Relaxed structures: Sc2ZnO4

In Sc2ZnO4, one Sc atom in 8 (6-fold site) was replaced by Ca, Ti or Hf. All runs used one cell of 28 atoms, in which the atoms and the lattice relaxed.

Sc2ZnO4 (R3m), relaxed in PBEsol (Quantum ESPRESSO):
{"group": "R3m", "cell": {"a": 3.359, "c": 25.985}, "sites": [["O", "3a", 0, 0, 0.1186], ["O", "3a", 0, 0, 0.2983], ["O", "3a", 0, 0, 0.7056], ["O", "3a", 0, 0, 0.8674], ["Sc", "3a", 0, 0, 0.0016], ["Sc", "3a", 0, 0, 0.7856], ["Zn", "3a", 0, 0, 0.2231]]}

Ca substituting for Sc (6-fold site) in Sc2ZnO4 (R3m), 1 in 8, relaxed in PBEsol (Quantum ESPRESSO):
{"group": "R3m", "cell": {"a": 6.779, "c": 25.964}, "sites": [["Ca", "3a", 0, 0, 0.9995], ["O", "3a", 0, 0, 0.1286], ["O", "3a", 0, 0, 0.2915], ["O", "3a", 0, 0, 0.7045], ["O", "3a", 0, 0, 0.8845], ["O", "9b", 0.0011, 0.5005, 0.8763], ["O", "9b", 0.0266, 0.5133, 0.2938], ["O", "9b", 0.1684, 0.3369, 0.4659], ["O", "9b", 0.1802, 0.3604, 0.0367], ["Sc", "3a", 0, 0, 0.2129], ["Sc", "9b", 0.0008, 0.5004, 0.9997], ["Sc", "9b", 0.0019, 0.5009, 0.2166], ["Zn", "3a", 0, 0, 0.7787], ["Zn", "9b", 0.1689, 0.3378, 0.1109]]}

Ti substituting for Sc (6-fold site) in Sc2ZnO4 (R3m), 1 in 8, spin-polarized, relaxed in PBEsol (Quantum ESPRESSO):
{"group": "R3m", "cell": {"a": 6.694, "c": 25.947}, "sites": [["O", "3a", 0, 0, 0.123], ["O", "3a", 0, 0, 0.2994], ["O", "3a", 0, 0, 0.704], ["O", "3a", 0, 0, 0.866], ["O", "9b", 0.0008, 0.5004, 0.1149], ["O", "9b", 0.0135, 0.5067, 0.7048], ["O", "9b", 0.1681, 0.3362, 0.2014], ["O", "9b", 0.1718, 0.3435, 0.6322], ["Sc", "3a", 0, 0, 0.785], ["Sc", "9b", 0.0007, 0.5003, 0.0031], ["Sc", "9b", 0.0011, 0.5006, 0.786], ["Ti", "3a", 0, 0, 0.0004], ["Zn", "3a", 0, 0, 0.2234], ["Zn", "9b", 0.1677, 0.3354, 0.557]]}

Hf substituting for Sc (6-fold site) in Sc2ZnO4 (R3m), 1 in 8, relaxed in PBEsol (Quantum ESPRESSO):
{"group": "R3m", "cell": {"a": 6.726, "c": 25.94}, "sites": [["Hf", "3a", 0, 0, 0.9889], ["O", "3a", 0, 0, 0.133], ["O", "3a", 0, 0, 0.2972], ["O", "3a", 0, 0, 0.7015], ["O", "3a", 0, 0, 0.8963], ["O", "9b", 0.0067, 0.5034, 0.2953], ["O", "9b", 0.015, 0.5075, 0.7002], ["O", "9b", 0.1673, 0.3345, 0.4645], ["O", "9b", 0.1678, 0.3355, 0.2175], ["Sc", "3a", 0, 0, 0.2153], ["Sc", "9b", 0.167, 0.3341, 0.5454], ["Sc", "9b", 0.1674, 0.3347, 0.3313], ["Zn", "3a", 0, 0, 0.776], ["Zn", "9b", 0.0058, 0.5029, 0.7764]]}
